Computed properties of CoPt2Pd2 (I4/mmm)

The starting structure is a calculated one from the Alexandria database (agm005811138).

PBEsol: plane-wave DFT (VASP), gave the structure
SevenNet-l3i5: machine-learned potential, relaxed for itself
r2SCAN: meta-GGA DFT (Quantum ESPRESSO), at the PBEsol geometry

Computing times, on virtual CPUs of a shared AMD EPYC server
Method | k-points | One run
PBEsol (VASP) | 13×13×13 | not given
v2-sregTM (VASP) | 13×13×13 | not given
r2SCAN (Quantum ESPRESSO) | 13×13×13 | 28 min on 16 CPUs
SevenNet-l3i5 | n/a | under 1 s on 1 CPU
PBEsol+DMFT (w2dynamics) | 14×14×14 | not given
One run is the wall time to compute the 5-atom cell from scratch, at fixed geometry with those k-points, plus any analysis of its bands, orbitals and charges, which differs between methods. DMFT's k-points and times are for primitive cells, which can have fewer atoms, and one run covers its bands and all the iterations of its loop.

The anisotropy is the energy with the spins across an axis, as a mean over such directions, less that with them along it. Here that axis is the crystal's main axis of symmetry. It is the spin-orbit part alone, with no dipolar or shape energy, for a perfectly ordered crystal at 0 K, from the magnetic force theorem on a finer k-mesh than the one listed (in the first method, 23×23×23). In tests on 17 metals, PBEsol gave the measured sign for 16, but came within a factor of two for only 10. Bulk CoPt2Pd2 was computed with parallel spins. At its relaxed geometry under PBEsol, the lower of two antiparallel starts ends within 15 meV per magnetic atom, so the true order is left open. The k-mesh alone can make changes of about 3% in the density of states, so its trend here is hardly resolved.

Tetragonal, I4/mmm (No. 139), with a = 2.704 Å, c = 19.123 Å
Co 2a (0, 0, 0)
Pd 4e (0, 0, 0.1977)
Pt 4e (0, 0, 0.4082)

At 0 K, PBEsol finds no imaginary vibration at the zone centre.

Property | Method and value
Spin moment per atom (μB) | PBEsol gives 0.60, r2SCAN gives 0.75
Volume per atom (Å³) | PBEsol gives 13.98, SevenNet-l3i5 gives 14.53
Magnetocrystalline anisotropy (positive for an easy axis), in meV/atom | PBEsol gives 0.691
Magnetocrystalline anisotropy per volume (positive for an easy axis), in MJ/m³ | PBEsol gives 7.92

It has no band gap in PBEsol, and the states at the Fermi level are mainly Pd d, Pt d and Co d. Dynamical mean-field theory (PBEsol+DMFT in w2dynamics; U = 7.3 eV and J = 0.88 eV on Co d; U = 5.1 eV and J = 0.7 eV on Pd d) describes the paramagnet at 600 K. Such results depend on U and J. The paramagnet is a metal whose quasiparticles are damped, so its mass enhancement is rough. It has a mass enhancement of 2.1 and unscreened d moments of up to 1.4 μB.